Relaxed structures: Hg3Zn2CdS3Se3

Films of Hg3Zn2CdS3Se3 with (10-10) faces were cut to different thicknesses. Each has the bulk's composition, and bare surfaces. Indices refer to the conventional cell of the ordered crystal (P31m). On the hexagonal axes of the simpler crystal in which Cd and Zn aren't told apart, (10-10) is of the type {11-20}. The in-plane lattice was held at the bulk's, and all atoms relaxed.

The (10-10) surface of Hg3Zn2CdS3Se3 (P31m), 6.2 Å film, relaxed in r2SCAN:
12
Lattice="7.1854 0 0 0 6.786 0 0 0 17.3613" pbc="T T F"
Se 4.951 6.022 6.371
S 2.249 2.267 6.495
Hg 4.221 3.651 6.869
Zn 2.892 0.192 7.067
S 5.83 2.526 8.681
Hg 1.115 3.016 8.681
Se 1.454 5.855 8.681
Cd 6.086 6.75 8.681
Zn 2.892 0.192 10.294
Hg 4.221 3.651 10.492
S 2.249 2.267 10.867
Se 4.951 6.022 10.99

The (10-10) surface of Hg3Zn2CdS3Se3 (P31m), 6.2 Å film, relaxed in PBEsol:
12
Lattice="7.1343 0 0 0 6.7222 0 0 0 17.3613" pbc="T T F"
Se 4.9 5.96 6.381
S 2.233 2.26 6.501
Hg 4.23 3.583 6.923
Zn 2.85 0.186 7.085
S 5.831 2.509 8.681
Hg 1.167 3.034 8.681
Se 1.394 5.806 8.681
Cd 5.989 6.687 8.681
Zn 2.85 0.186 10.277
Hg 4.23 3.583 10.439
S 2.233 2.26 10.861
Se 4.9 5.96 10.98

The (10-10) surface of Hg3Zn2CdS3Se3 (P31m), 12.4 Å film, relaxed in r2SCAN:
24
Lattice="7.1854 0 0 0 6.786 0 0 0 23.5397" pbc="T T F"
Se 4.88 6.065 6.35
S 2.284 2.302 6.444
Hg 4.246 3.679 6.908
Zn 2.853 0.238 7.127
Hg 1.173 3.217 8.543
Cd 6.036 0.006 8.622
S 5.909 2.561 8.615
Se 1.381 5.933 8.697
S 2.384 2.345 10.685
Zn 2.42 0.011 10.777
Hg 4.791 3.296 10.816
Se 4.754 5.973 10.828
Hg 1.199 3.296 12.724
Se 1.161 5.973 12.712
Zn 6.013 0.011 12.762
S 5.977 2.345 12.854
Se 4.974 5.933 14.842
Cd 2.443 0.006 14.918
S 2.316 2.561 14.925
Hg 4.766 3.217 14.996
Zn 6.446 0.238 16.413
Hg 0.653 3.679 16.632
S 5.876 2.302 17.096
Se 1.288 6.065 17.19

The (10-10) surface of Hg3Zn2CdS3Se3 (P31m), 12.4 Å film, relaxed in PBEsol:
24
Lattice="7.1343 0 0 0 6.7222 0 0 0 23.5397" pbc="T T F"
Se 4.829 5.994 6.375
S 2.28 2.299 6.467
Hg 4.27 3.605 7.002
Zn 2.817 0.235 7.159
Cd 5.961 0.003 8.625
Hg 1.203 3.205 8.551
S 5.898 2.537 8.665
Se 1.343 5.885 8.725
S 2.36 2.335 10.692
Zn 2.393 0.013 10.786
Hg 4.739 3.263 10.826
Se 4.711 5.918 10.826
Hg 1.172 3.263 12.714
Se 1.144 5.918 12.714
Zn 5.96 0.013 12.754
S 5.927 2.335 12.848
Se 4.91 5.885 14.814
Cd 2.394 0.003 14.915
S 2.331 2.537 14.875
Hg 4.77 3.205 14.989
Zn 6.384 0.235 16.38
Hg 0.703 3.605 16.538
S 5.847 2.299 17.073
Se 1.262 5.994 17.165

The (10-10) surface of Hg3Zn2CdS3Se3 (P31m), 18.5 Å film, relaxed in r2SCAN:
36
Lattice="7.1854 0 0 0 6.786 0 0 0 29.7181" pbc="T T F"
Se 4.89 6.085 6.343
S 2.259 2.307 6.426
Hg 4.195 3.713 6.841
Zn 2.856 0.253 7.11
Hg 1.163 3.217 8.55
Cd 6.034 0.019 8.631
S 5.897 2.573 8.551
Se 1.38 5.94 8.674
Zn 2.418 0.023 10.748
S 2.386 2.357 10.671
Hg 4.793 3.313 10.737
Se 4.75 5.988 10.833
Hg 1.196 3.323 12.721
Se 1.143 5.986 12.676
Zn 6.006 0.03 12.781
S 5.994 2.361 12.782
Cd 2.423 0.011 14.859
S 2.398 2.558 14.859
Hg 4.838 3.339 14.859
Se 4.959 5.995 14.859
Zn 6.006 0.03 16.937
S 5.994 2.361 16.936
Hg 1.196 3.323 16.997
Se 1.143 5.986 17.042
Se 4.75 5.988 18.886
Zn 2.418 0.023 18.97
S 2.386 2.357 19.047
Hg 4.793 3.313 18.981
Se 1.38 5.94 21.044
Cd 6.034 0.019 21.088
S 5.897 2.573 21.167
Hg 1.163 3.217 21.168
Zn 2.856 0.253 22.608
Hg 4.195 3.713 22.877
S 2.259 2.307 23.293
Se 4.89 6.085 23.375

The (10-10) surface of Hg3Zn2CdS3Se3 (P31m), 18.5 Å film, relaxed in PBEsol:
36
Lattice="7.1343 0 0 0 6.7222 0 0 0 29.7181" pbc="T T F"
Se 4.84 6.016 6.392
S 2.26 2.306 6.472
Hg 4.236 3.632 6.971
Zn 2.82 0.248 7.164
S 5.889 2.551 8.628
Hg 1.196 3.21 8.572
Cd 5.96 0.017 8.656
Se 1.342 5.893 8.724
S 2.362 2.348 10.701
Zn 2.394 0.026 10.777
Hg 4.74 3.278 10.779
Se 4.71 5.932 10.854
Hg 1.182 3.285 12.74
Se 1.13 5.928 12.696
Zn 5.957 0.029 12.796
S 5.948 2.348 12.799
Cd 2.401 0.012 14.859
S 2.376 2.538 14.859
Hg 4.796 3.297 14.859
Se 4.912 5.935 14.859
Zn 5.957 0.029 16.922
S 5.948 2.348 16.919
Hg 1.182 3.285 16.978
Se 1.13 5.928 17.022
Zn 2.394 0.026 18.941
Hg 4.74 3.278 18.939
Se 4.71 5.932 18.864
S 2.362 2.348 19.018
Se 1.342 5.893 20.994
Cd 5.96 0.017 21.062
S 5.889 2.551 21.09
Hg 1.196 3.21 21.146
Zn 2.82 0.248 22.554
Hg 4.236 3.632 22.747
S 2.26 2.306 23.246
Se 4.84 6.016 23.326
